Tetragonal AgLiSe from first principles

AgLiSe was modelled from InCuO (Cmme; itself made from Cu2O by substitution) by replacing Cu by Li, then replacing O by Se, then replacing In by Ag.

Structure relaxed by PBEsol in the program VASP. Relaxed separately: the machine-learned potential PET-OMAD-S.

Computing times, on virtual CPUs of a shared server
Method | k-points | One run
PBEsol (VASP) | 11×11×7 | 48 s on 1 CPU
r2SCAN (VASP) | 11×11×7 | 2.2 min on 1 CPU
PET-OMAD-S | n/a | under 1 s on 1 CPU
One run is the wall time to compute the 3-atom cell from scratch, at fixed geometry with those k-points, plus any analysis of its bands, orbitals and charges, which differs between methods.

A machine-learned potential finds that this structure, once disturbed, distorts and gains at least 158 meV per atom. The density of states is a broadened average over interpolated bands, and can be 20% or more from the value at the Fermi level itself. The Fermi velocity is from interpolated bands, which at times puts it 10 to 20% too low.

The crystal is tetragonal (P4/mmm). Its primitive cell in extended XYZ format, in Å:
3
Lattice="0 0 3.7559 0 3.7559 0 -4.8857 0 0" pbc="T T T"
Se 0 1.878 0
Li 0 0 1.878
Ag -2.443 1.878 0

Property | PBEsol | PET-OMAD-S
Formation energy (eV/atom) | −0.391 | −0.386
Volume per atom (Å³) | 22.97 | 22.98
Density of states at E_F (states/eV per atom) | 0.18 | n/a
Highest phonon at Γ (cm⁻¹) | 282 | 289
Mean Fermi velocity (10⁵ m/s) | 5.0 | n/a

It has no band gap in PBEsol, and the states at the Fermi level are mainly Se p.

At 0 K, PBEsol finds it unstable, with imaginary vibration at the zone centre (down to 67i cm⁻¹).